Relaxed structures: RhPt

The amount of Ni in RhPt was varied, by putting it in place of one Pt atom in cells of 32, 16 and 8 atoms. In each cell the atoms and the lattice relaxed.

Ni substituting for Pt in RhPt (R-3m), 6.25% Ni, relaxed in PBEsol (our DFT code):
{"group": "R-3m", "cell": {"a": 10.868, "c": 13.274}, "sites": [["Ni", "3a", 0, 0, 0], ["Pt", "9e", 0, 0.5, 0], ["Pt", "18f", 0, 0.2461, 0], ["Pt", "18h", 0.0838, 0.1676, 0.6667], ["Rh", "3b", 0, 0, 0.5], ["Rh", "9d", 0, 0.5, 0.5], ["Rh", "18g", 0, 0.2508, 0.5], ["Rh", "18h", 0.0823, 0.1646, 0.1656]]}

Ni substituting for Pt in RhPt (R-3m), 6.25% Ni, relaxed in r2SCAN (our DFT code):
{"group": "R-3m", "cell": {"a": 10.929, "c": 13.349}, "sites": [["Ni", "3a", 0, 0, 0], ["Pt", "9e", 0, 0.5, 0], ["Pt", "18f", 0, 0.2458, 0], ["Pt", "18h", 0.0838, 0.1677, 0.6667], ["Rh", "3b", 0, 0, 0.5], ["Rh", "9d", 0, 0.5, 0.5], ["Rh", "18g", 0, 0.251, 0.5], ["Rh", "18h", 0.0821, 0.1643, 0.1654]]}

Ni substituting for Pt in RhPt (R-3m), 12.5% Ni, spin-polarized, relaxed in PBEsol (our DFT code):
{"group": "R-3m", "cell": {"a": 5.426, "c": 26.395}, "sites": [["Ni", "3a", 0, 0, 0], ["Pt", "3b", 0, 0, 0.5], ["Pt", "9d", 0, 0.5, 0.5], ["Pt", "9e", 0, 0.5, 0], ["Rh", "6c", 0, 0, 0.2503], ["Rh", "18h", 0.0033, 0.5016, 0.7486]]}

Ni substituting for Pt in RhPt (R-3m), 12.5% Ni, spin-polarized, relaxed in r2SCAN (our DFT code) (doubtful):
{"group": "R-3m", "cell": {"a": 5.452, "c": 26.639}, "sites": [["Ni", "3a", 0, 0, 0], ["Pt", "3b", 0, 0, 0.5], ["Pt", "9d", 0, 0.5, 0.5], ["Pt", "9e", 0, 0.5, 0], ["Rh", "6c", 0, 0, 0.2502], ["Rh", "18h", 0.0037, 0.5019, 0.7482]]}

Ni substituting for Pt in RhPt (R-3m), 25% Ni, spin-polarized, relaxed in PBEsol (our DFT code):
{"group": "R-3m", "cell": {"a": 5.376, "c": 13.211}, "sites": [["Ni", "3a", 0, 0, 0], ["Pt", "9e", 0, 0.5, 0], ["Rh", "3b", 0, 0, 0.5], ["Rh", "9d", 0, 0.5, 0.5]]}

Ni substituting for Pt in RhPt (R-3m), 25% Ni, spin-polarized, relaxed in PBE (GPAW):
{"group": "R-3m", "cell": {"a": 5.458, "c": 13.407}, "sites": [["Ni", "3a", 0, 0, 0], ["Pt", "9e", 0, 0.5, 0], ["Rh", "3b", 0, 0, 0.5], ["Rh", "9d", 0, 0.5, 0.5]]}

Ni substituting for Pt in RhPt (R-3m), 25% Ni, spin-polarized, relaxed in r2SCAN (our DFT code):
{"group": "R-3m", "cell": {"a": 5.409, "c": 13.292}, "sites": [["Ni", "3a", 0, 0, 0], ["Pt", "9e", 0, 0.5, 0], ["Rh", "3b", 0, 0, 0.5], ["Rh", "9d", 0, 0.5, 0.5]]}
